Relaxed structures: Ba2TiVS6

A uniaxial stress strained Ba2TiVS6 along [11-20]. Positive strain is tensile. The atoms and the rest of the lattice relaxed, so that the only stress is the imposed one.

Ba2TiVS6 (P-3m1), unstable to distortion according to a learned potential, relaxed in PBEsol (GPAW):
{"group": "P-3m1", "cell": {"a": 6.661, "c": 5.574}, "sites": [["Ba", "2d", "1/3", "2/3", 0.7524], ["S", "6i", 0.1679, 0.3357, 0.2432], ["Ti", "1b", 0, 0, 0.5], ["V", "1a", 0, 0, 0]]}

Ba2TiVS6 (P-3m1), -0.75% uniaxial strain along [11-20], relaxed in PBEsol (GPAW):
{"group": "C2/m", "cell": {"a": 11.57, "b": 6.611, "c": 5.579, "beta": 90.14}, "sites": [["Ba", "4i", 0.167, 0.5, 0.7524], ["S", "4i", 0.1676, 0, 0.7575], ["S", "8j", 0.0836, 0.2531, 0.2435], ["Ti", "2c", 0, 0, 0.5], ["V", "2a", 0, 0, 0]]}

Ba2TiVS6 (P-3m1), +0.75% uniaxial strain along [11-20], relaxed in PBEsol (GPAW):
{"group": "C2/m", "cell": {"a": 11.504, "b": 6.711, "c": 5.57, "beta": 90.14}, "sites": [["Ba", "4i", 0.1664, 0.5, 0.2475], ["S", "4i", 0.1681, 0, 0.2439], ["S", "8j", 0.0842, 0.2505, 0.7571], ["Ti", "2c", 0, 0, 0.5], ["V", "2a", 0, 0, 0]]}

Ba2TiVS6 (P-3m1), +1.5% uniaxial strain along [11-20], relaxed in PBEsol (GPAW):
{"group": "C2/m", "cell": {"a": 11.471, "b": 6.761, "c": 5.565, "beta": 90.3}, "sites": [["Ba", "4i", 0.1661, 0.5, 0.2473], ["S", "4i", 0.1684, 0, 0.2446], ["S", "8j", 0.0846, 0.2492, 0.7575], ["Ti", "2c", 0, 0, 0.5], ["V", "2a", 0, 0, 0]]}

Ba2TiVS6 (P-3m1), +1.5% uniaxial strain along [11-20], other dimensions held, relaxed in PBEsol (GPAW):
{"group": "C2/m", "cell": {"a": 11.538, "b": 6.761, "c": 5.574, "beta": 90.0}, "sites": [["Ba", "4i", 0.1663, 0.5, 0.2469], ["S", "4i", 0.1677, 0, 0.243], ["S", "8j", 0.0841, 0.2491, 0.7567], ["Ti", "2c", 0, 0, 0.5], ["V", "2a", 0, 0, 0]]}
